Computed properties of NaLiV2Se3S (C2/m)

NaLiV2Se3S was built from NaLiTa2S4 (P-3m1) by replacing Ta by V, then replacing 75% of the S by Se in an ordered pattern.

HSE06: hybrid DFT (our DFT code), gave the structure
r2SCAN: meta-GGA DFT (our DFT code), relaxed for itself
MACE-MPA-0: machine-learned potential, relaxed for itself

Computing times, on virtual CPUs of a shared AMD EPYC server
Method | k-points | One run
HSE06 (our DFT code) | 8×8×8 | 1.9 min on 16 CPUs
r2SCAN (our DFT code) | 8×8×8 | 92 s on 4 CPUs
r2SCAN+D3(BJ) (our DFT code) | 8×8×8 | 1.9 min on 2 CPUs
HSE12 (our DFT code) | 4×4×4 | 94 s on 4 CPUs
G0W0@r2SCAN (VASP) | 3×3×3 | not given
evGW@r2SCAN (VASP) | 3×3×3 | not given
MACE-MPA-0 | n/a | under 1 s on 1 CPU
One run is the wall time to compute the 16-atom cell from scratch, at fixed geometry with those k-points, plus any analysis of its bands, orbitals and charges, which differs between methods.

The formation energy's elemental references include the S8 molecule.

{"space_group": "C2/m (No. 12)", "abc_angstrom": [28.3, 3.361, 5.823], "angles": [90, 101.85, 90], "sites": [["Li", "2a", 0, 0, 0], ["Li", "2d", 0, 0.5, 0.5], ["Na", "4i", 0.2506, 0, 0.2482], ["Se", "4i", 0.8294, 0, 0.1617], ["Se", "4i", 0.3277, 0, 0.6618], ["Se", "4i", 0.061, 0, 0.7283], ["S", "4i", 0.5644, 0, 0.2317], ["V", "4i", 0.1156, 0, 0.1233], ["V", "4i", 0.3841, 0, 0.391]]}

Property | HSE06 | r2SCAN | MACE-MPA-0
Band gap (eV) | 0.70 | 0.34 | n/a
Formation energy (eV/atom) | −1.050 | −1.085 | −0.882
Volume per atom (Å³) | 16.94 | 17.32 | 18.55
Harmonic-mean electron mass (m_e) | n/a | 0.900 | n/a
Harmonic-mean hole mass (m_e) | n/a | 1.20 | n/a

In HSE06 the gap is indirect. evGW@r2SCAN tends to overestimate gaps. The self-consistent evGW@r2SCAN in the program VASP gives a band gap of 0.72 eV.

At 0 K, PBEsol in our DFT code finds no imaginary vibration at the zone centre. Its HSE06 energy of mixing from NaLiV2S4 and NaLiV2Se4 in the P-3m1 structure is +9 meV/atom.